Relaxed structures: Fe6CoPt

In Fe6CoPt, one Co atom in 4 was replaced by Al or Au. All runs used one cell of 32 atoms, in which the atoms and the lattice relaxed.

Al substituting for Co in Fe6CoPt (P4/mmm), 1 in 4, spin-polarized, relaxed in PBEsol (VASP):
{"group": "I4/mmm", "cell": {"a": 8.092, "c": 11.567}, "sites": [["Al", "2b", 0, 0, 0.5], ["Co", "2a", 0, 0, 0], ["Co", "4c", 0, 0.5, 0], ["Fe", "8f", 0.25, 0.25, 0.25], ["Fe", "8h", 0.2473, 0.2473, 0.5], ["Fe", "16n", 0, 0.249, 0.1174], ["Fe", "16n", 0, 0.2547, 0.3793], ["Pt", "4d", 0, 0.5, 0.25], ["Pt", "4e", 0, 0, 0.2508]]}

Au substituting for Co in Fe6CoPt (P4/mmm), 1 in 4, spin-polarized, relaxed in PBEsol (VASP):
{"group": "I4/mmm", "cell": {"a": 8.096, "c": 11.742}, "sites": [["Au", "2b", 0, 0, 0.5], ["Co", "2a", 0, 0, 0], ["Co", "4c", 0, 0.5, 0], ["Fe", "8f", 0.25, 0.25, 0.25], ["Fe", "8h", 0.2491, 0.2491, 0.5], ["Fe", "16n", 0, 0.2495, 0.1166], ["Fe", "16n", 0, 0.2568, 0.3763], ["Pt", "4d", 0, 0.5, 0.25], ["Pt", "4e", 0, 0, 0.2465]]}
